Relaxed structures: La5FeAg2

Films of La5FeAg2 were cut with (010) or (100) faces. Each has the bulk's composition, and bare surfaces. Indices refer to the conventional cell of the ordered crystal (Pbam). The in-plane lattice was held at the bulk's, and all atoms relaxed.

The (010) surface of La5FeAg2 (Pbam), 12.2 Å film, relaxed in PBEsol:
16
Lattice="4.0899 0 0 0 9.0531 0 0 0 23.854" pbc="T T F"
La 0 5.85 6.625
Ag 2.045 8.271 7.033
La 2.045 2.827 7.701
Fe 0 4.444 8.531
La 0 0.188 9.151
La 2.045 6.099 9.573
La 0 3.265 11.091
Ag 2.045 0.741 11.262
Ag 2.045 5.268 12.592
La 0 7.792 12.763
La 2.045 1.572 14.281
La 0 4.714 14.703
Fe 0 8.971 15.323
La 2.045 7.354 16.153
Ag 2.045 3.745 16.821
La 0 1.324 17.229

The (100) surface of La5FeAg2 (Pbam), 9.1 Å film, relaxed in PBEsol:
16
Lattice="12.169 0 0 0 4.0899 0 0 0 20.7249" pbc="T T F"
La 11.215 2.045 6.594
La 2.205 0 6.987
Ag 8.305 2.045 7.732
La 6.016 0 7.845
Fe 0.125 0 8.053
Ag 3.943 2.045 8.765
La 9.872 0 9.461
La 0.911 2.045 9.78
La 6.996 2.045 10.945
La 3.787 0 11.264
Ag 10.028 2.045 11.96
Fe 6.21 0 12.672
La 12.1 0 12.88
Ag 2.221 2.045 12.993
La 8.29 0 13.738
La 5.13 2.045 14.131
